K4HBr3 (Pm-3m)

K4HBr3 was built from KBr (Fm-3m) by replacing 25% of the Br by H in an ordered pattern.

Structure relaxed by PBEsol in the program VASP. Also run on that structure: the hybrid HSE06@PBE (GPAW) and rSCAN (VASP). Relaxed separately: the machine-learned potential PET-OMAD-S.

Computing times, on virtual CPUs of a shared server
Method | k-points | One run
PBEsol (VASP) | 4×4×4 | not given
rSCAN (VASP) | 4×4×4 | not given
HSE06@PBE (GPAW) | 2×2×2 | 36 s on 2 CPUs
PET-OMAD-S | n/a | under 1 s on 1 CPU
One run is the wall time to compute the 8-atom cell from scratch, at fixed geometry with those k-points, plus any analysis of its bands, orbitals and charges, which differs between methods.

A machine-learned potential finds that this structure, once disturbed, distorts and gains at least 5 meV per atom. The formation energy's elemental references include the Br2 molecule.

data_K4HBr3
_symmetry_space_group_name_H-M 'Pm-3m'
_symmetry_Int_Tables_number 221
_cell_length_a 6.446
_cell_length_b 6.446
_cell_length_c 6.446
_cell_angle_alpha 90
_cell_angle_beta 90
_cell_angle_gamma 90
loop_
_atom_site_label
_atom_site_fract_x
_atom_site_fract_y
_atom_site_fract_z
K1 0 0 0
K2 0 0.5 0.5
H1 0.5 0.5 0.5
Br1 0 0 0.5

Property | Method and value
Band gap (eV) | PBEsol gives 3.27, HSE06@PBE gives 4.38, rSCAN gives 3.90
Formation energy (eV/atom) | PBEsol gives −1.404, PET-OMAD-S gives −1.404
Volume per atom (Å³) | PBEsol gives 33.48, PET-OMAD-S gives 33.43
Bulk modulus (GPa) | PBEsol gives 15, PET-OMAD-S gives 15
Harmonic-mean electron mass (m_e) | PBEsol gives 0.778, rSCAN gives 0.826
Mean electronic permittivity | PBEsol gives 2.66
Shear modulus (GPa) | PBEsol gives 8, PET-OMAD-S gives 9
Debye temperature from elasticity (K) | PBEsol gives 190, PET-OMAD-S gives 195

In PBEsol the gap is indirect.

At 0 K, PBEsol finds it unstable, with imaginary vibration at the zone centre (down to 58i cm⁻¹).